Ge3Si8C (Cm)

The starting structure is that of Si (I4/mmm), with 1/12 of the Si replaced by C and 1/4 of the Si replaced by Ge in one ordered arrangement.

How was it computed?
The geometry is from r2SCAN (VASP, 520 eV cutoff) under symmetry constraints. Values from the machine-learned potential PET-OMAD-S follow a separate relaxation.

Computing times, on virtual CPUs of a shared Intel Xeon server
Method | k-points | One run
r2SCAN (VASP) | 9×9×2 | not given
r2SCAN (GPAW) | 9×9×2 | 2.4 min on 8 CPUs
SCAN (GPAW) | 9×9×2 | 2.8 min on 8 CPUs
PET-OMAD-S | n/a | under 1 s on 1 CPU
One run is the wall time to compute the 12-atom cell from scratch, at fixed geometry with those k-points, plus any analysis of its bands, orbitals and charges, which differs between methods.

The formation energy's elemental references include diamond-cubic C. The density of states is a broadened average over interpolated bands, and can be 20% or more from the value at the Fermi level itself.

Where are the atoms?
The crystal is monoclinic (Cm). Its primitive cell in extended XYZ format, in Å:
12
Lattice="-4.4428 -1.8813 0.002 -4.4428 1.8813 0.002 4.3996 0 -14.2572" pbc="T T T"
C -3.099 0 -4.832
Si -4.383 0 -12.53
Si 0.06 0 -11.186
Si -1.467 0 -0.03
Si -7.211 0 -0.024
Si -4.479 0 -6.208
Si -1.51 0 -9.433
Si 1.629 0 -9.43
Si -6.492 0 -4.83
Ge 0.057 0 -7.619
Ge -4.523 0 -3.303
Ge 0.105 0 -1.838

What does the calculation predict?
Formation energy (eV/atom): r2SCAN gives 0.266, PET-OMAD-S gives 0.245
Volume per atom (Å³): r2SCAN gives 19.86, PET-OMAD-S gives 19.72
Bulk modulus (GPa): PET-OMAD-S gives 83
Density of states within 0.4 eV of E_F (states/eV per atom): r2SCAN gives 0.05

It has no band gap in r2SCAN. The tight-binding model GFN1-xTB disagrees on the volume per atom, giving 21.37 Å³.

What is known of its stability?
At 0 K, PET-OMAD-S finds no imaginary vibration in a supercell of 48 atoms. In r2SCAN it is unstable against its elements.